Relaxed structures: MgLaY

In MgLaY, every Mg atom was replaced by Ag or Cd. Each began in the structure of MgLaY, and the atoms and the lattice relaxed within its symmetry.

MgLaY (Cmcm), relaxed in PBEsol:
{"group": "Cmcm", "cell": {"a": 5.337, "b": 12.543, "c": 5.319}, "sites": [["La", "4c", 0, 0.0861, 0.75], ["Mg", "4c", 0, 0.2495, 0.25], ["Y", "4c", 0, 0.4023, 0.75]]}

AgLaY (Cmcm), relaxed in PBEsol:
{"group": "Cmcm", "cell": {"a": 5.123, "b": 12.223, "c": 5.149}, "sites": [["Ag", "4c", 0, 0.243, 0.75], ["La", "4c", 0, 0.0856, 0.25], ["Y", "4c", 0, 0.3867, 0.25]]}

CdLaY (Cmcm), relaxed in PBEsol:
{"group": "Cmcm", "cell": {"a": 5.25, "b": 12.444, "c": 5.252}, "sites": [["Cd", "4c", 0, 0.2479, 0.75], ["La", "4c", 0, 0.085, 0.25], ["Y", "4c", 0, 0.3943, 0.25]]}

AgLaY (Cmcm), held on the lattice of MgLaY, relaxed in r2SCAN:
{"group": "Cmcm", "cell": {"a": 5.454, "b": 12.644, "c": 5.454}, "sites": [["Ag", "4c", 0, 0.2383, 0.75], ["La", "4c", 0, 0.0927, 0.25], ["Y", "4c", 0, 0.384, 0.25]]}

AgLaY (Cmcm), held on the lattice of MgLaY, relaxed in PBEsol:
{"group": "Cmcm", "cell": {"a": 5.337, "b": 12.543, "c": 5.319}, "sites": [["Ag", "4c", 0, 0.24, 0.25], ["La", "4c", 0, 0.0915, 0.75], ["Y", "4c", 0, 0.3856, 0.75]]}
